Computed properties of Rb2V2Br3Cl3 (Pm)

This crystal was derived from RbVBr3 (P63/mmc) by replacing 50% of the Br by Cl in an ordered pattern. Relaxed with PBEsol (VASP) in place of PBEsol (our DFT code), this cell has proportions that differ by 9%, so its geometry is uncertain.

Method
Our DFT code relaxed the cell in r2SCAN, with our DFT code's soft PAW datasets, plane waves to 500 eV, Gaussian smearing of 0.02 eV. That geometry also served for the hybrid HSE06 (Quantum ESPRESSO).

Computing times, on virtual CPUs of a shared AMD EPYC server
Method | k-points | One run
r2SCAN (our DFT code) | 4×4×4 | 3.4 min on 1 CPU
r2SCAN (our DFT code, second run) | 4×4×4 | 1.9 min on 1 CPU
mTASK (VASP) | 4×4×4 | not given
HSE06 (Quantum ESPRESSO) | 2×2×2 | not given
HSE03 (our DFT code) | 3×3×3 | 2.3 min on 2 CPUs
PBEsol+DMFT (w2dynamics) | 6×6×6 | not given
One run is the wall time to compute the 10-atom cell from scratch, at fixed geometry with those k-points, plus any analysis of its bands, orbitals and charges, which differs between methods. Semilocal runs correct the energies, forces and stresses of HSE03 (our DFT code) for a coarse k-mesh, and a single run's time leaves them out. DMFT's k-points and times are for primitive cells, which can have fewer atoms, and one run covers its bands and all the iterations of its loop.

The formation energy's elemental references include the Br2 molecule. Bulk Rb2V2Br3Cl3 was computed with parallel spins. At its relaxed geometry under PBEsol, the lower of two antiparallel starts ends about 190 meV per magnetic atom lower, so the moment, gap and stability given are not the ground state's.

Structure
The crystal is monoclinic (Pm). Its primitive cell in fractional coordinates:
a, b, c = 7.32, 7.262, 6.304 Å; α, β, γ = 90°, 90°, 120.49°
V 0.9956 0.9974 0.4981
V 0.9956 0.9974 0.0019
Cl 0.8389 0.6931 0.75
Cl 0.1551 0.3054 0.25
Cl 0.6884 0.837 0.25
Br 0.1608 0.8233 0.25
Br 0.8361 0.1724 0.75
Br 0.3304 0.172 0.75
Rb 0.3361 0.67 0.75
Rb 0.663 0.332 0.25

Stability
At 0 K, r2SCAN finds no imaginary vibration at the zone centre, though PBEsol in our DFT code finds it unstable against strain.

Properties
Band gap (eV): r2SCAN gives 1.58, HSE06 gives 3.22
Formation energy (eV/atom): r2SCAN gives −1.829
Spin moment per atom (μB): r2SCAN gives 0.60, HSE06 gives 0.60
Volume per atom (Å³): r2SCAN gives 28.87

In r2SCAN the valence edge is mainly V d; the conduction edge is mainly V d. In VASP, PBEsol gives a spin moment per atom of 0.45 μB (while in our DFT code it gives 0.60 μB) and a volume per atom of 26.21 Å³ (while in our DFT code it gives 27.51 Å³). PBEsol in our DFT code disagrees on the band gap, giving 0.06 eV. PBEsol+SOC in the program VASP disagrees on the band gap, giving 0.27 eV. The Bethe-Salpeter method HSE06+BSE in the program VASP has no result, as its attraction between an electron and a hole came out nearly as large as the gap, or larger. Dynamical mean-field theory (PBEsol+DMFT in w2dynamics; U = 5.8 eV and J = 0.64 eV on V d; a static U of 3 eV on Br p and 4 eV on Cl p) describes the paramagnet at 600 K. Such results depend on U and J, and a gap is typically 0.6 eV off. The paramagnet is an insulator, whose states are 89% V d just below the gap and 85% just above. It has a gap of about 2.6 eV and unscreened d moments of up to 3.0 μB.